Crystal record: Zr3Mo4CrN8 (P3m1)

The starting structure is that of MoN (P6_3/mmc), with 1/8 of the Mo replaced by Cr and 3/8 of the Mo replaced by Zr in one ordered arrangement.

We optimised the atoms and lattice with plane-wave PBEsol in VASP, keeping the symmetry. For comparison we relaxed it with the machine-learned potential PET-OMat-S.

Computing times, on virtual CPUs of a shared server
Method | k-points | One run
PBEsol (VASP) | 13×13×2 | 5.6 min on 12 CPUs
PET-OMat-S | n/a | under 1 s on 1 CPU
One run is the wall time to compute the 16-atom cell from scratch, at fixed geometry with those k-points, plus any analysis of its bands, orbitals and charges, which differs between methods.

A machine-learned potential finds that this structure, once disturbed, distorts and gains at least 14 meV per atom. The properties listed below are for a state without spin. A further run found that under PBEsol a magnetic state lies lower, so the missing moment comes from the set-up and isn't that functional's prediction. The density of states is a broadened average over interpolated bands, and can be 20% or more from the value at the Fermi level itself. The k-mesh alone can make changes of about 3% in the density of states, so its trend here is hardly resolved.

The crystal is trigonal (P3m1). Its primitive cell in extended XYZ format, in Å:
16
Lattice="0 2.52 1.4549 0 -2.52 1.4549 22.6493 0 0" pbc="T T T"
N 1.516 0.84 1.455
N 4.28 -0.84 1.455
N 6.694 0.84 1.455
N 9.74 -0.84 1.455
N 12.794 0.84 1.455
N 15.532 -0.84 1.455
N 18.639 0.84 1.455
N 21.402 -0.84 1.455
Cr 5.52 0 0
Zr 8.251 0 0
Zr 11.237 0 0
Zr 17.074 0 0
Mo 0.128 0 0
Mo 2.916 0 0
Mo 14.156 0 0
Mo 19.99 0 0

Property | PBEsol | PET-OMat-S
Formation energy (eV/atom) | −0.899 | −0.763
Volume per atom (Å³) | 10.38 | 10.79
Bulk modulus (GPa) | n/a | 263
Density of states within 0.4 eV of E_F (states/eV per atom) | 0.50 | n/a

It has no band gap in PBEsol, and the states at the Fermi level are mainly Mo d and Cr d.

At 0 K, PET-OMat-S finds it unstable, with imaginary vibration in a supercell of 64 atoms (down to 205i cm⁻¹).